Relaxed structures: Ag2Cu3Al

Films of Ag2Cu3Al were cut with (001) or (110) faces. Each has the bulk's composition, and bare surfaces. Indices refer to the conventional cell of the ordered crystal (P2/m). The in-plane lattice was held at the bulk's, and all atoms relaxed.

Ag2Cu3Al (P2/m), relaxed in PBEsol:
{"group": "P2/m", "cell": {"a": 4.477, "b": 2.803, "c": 6.628, "beta": 99.5}, "sites": [["Ag", "2n", 0.2771, 0.5, 0.1521], ["Al", "1f", 0, 0.5, 0.5], ["Cu", "1g", 0.5, 0, 0.5], ["Cu", "2m", 0.2162, 0, 0.8034]]}

The (001) surface of Ag2Cu3Al (P2/m), 13.1 Å film, relaxed in r2SCAN:
12
Lattice="2.8075 0 0 0 4.5081 0 0 0 24.1213" pbc="T T F"
Ag 1.404 1.098 6.497
Cu 0 3.35 6.762
Cu 0 1.725 8.776
Al 1.404 3.962 8.75
Cu 0 0.098 10.724
Ag 1.404 2.337 11.086
Ag 1.404 0.019 13.035
Cu 0 2.257 13.397
Cu 0 0.631 15.345
Al 1.404 2.902 15.371
Cu 0 3.514 17.359
Ag 1.404 1.258 17.624

The (001) surface of Ag2Cu3Al (P2/m), 13.1 Å film, relaxed in PBEsol:
12
Lattice="2.8028 0 0 0 4.4772 0 0 0 24.1213" pbc="T T F"
Ag 1.401 1.08 6.562
Cu 0 3.316 6.791
Cu 0 1.713 8.807
Al 1.401 3.933 8.779
Cu 0 0.104 10.753
Ag 1.401 2.327 11.084
Ag 1.401 0.013 13.037
Cu 0 2.236 13.368
Cu 0 0.627 15.314
Al 1.401 2.883 15.342
Cu 0 3.5 17.331
Ag 1.401 1.26 17.559

The (110) surface of Ag2Cu3Al (P2/m), 9.4 Å film, relaxed in r2SCAN:
24
Lattice="6.6907 0.0025 0 -0.7296 5.2605 0 0 0 21.4041" pbc="T T F"
Ag 5.055 3.44 6.495
Cu 5.119 0.758 6.704
Al 2.55 4.428 7.108
Cu 2.973 1.839 7.33
Ag 0.854 0.212 7.595
Cu 0.741 2.847 7.781
Cu 4.487 4.643 8.837
Ag 5.15 2.064 8.937
Cu 2.991 0.395 9.512
Al 2.613 3.081 9.567
Cu 0.768 1.45 10.078
Ag 0.083 4.092 10.151
Ag 5.147 0.493 11.254
Cu 4.461 3.135 11.326
Al 2.616 1.504 11.837
Cu 2.238 4.189 11.892
Ag 0.079 2.52 12.467
Cu 0.013 5.202 12.567
Cu 4.489 1.737 13.623
Ag 4.375 4.373 13.809
Cu 2.256 2.745 14.074
Al 2.679 0.157 14.296
Cu 0.11 3.827 14.7
Ag 0.175 1.144 14.909

The (110) surface of Ag2Cu3Al (P2/m), 9.4 Å film, relaxed in PBEsol:
24
Lattice="6.6279 -0.0091 0 -0.7319 5.2311 0 0 0 21.4041" pbc="T T F"
Ag 5.007 3.447 6.53
Cu 5.121 0.79 6.724
Al 2.538 4.417 7.089
Cu 2.953 1.842 7.313
Ag 0.88 0.201 7.624
Cu 0.721 2.82 7.774
Cu 4.462 4.646 8.85
Ag 5.076 2.072 8.956
Cu 2.96 0.4 9.499
Al 2.587 3.071 9.566
Cu 0.742 1.429 10.067
Ag 0.095 4.057 10.155
Ag 5.078 0.492 11.249
Cu 4.43 3.12 11.337
Al 2.585 1.477 11.838
Cu 2.213 4.149 11.905
Ag 0.096 2.477 12.448
Cu -0.021 5.134 12.554
Cu 4.451 1.729 13.63
Ag 4.293 4.348 13.78
Cu 2.219 2.707 14.091
Al 2.634 0.132 14.315
Cu 0.051 3.759 14.68
Ag 0.166 1.102 14.874
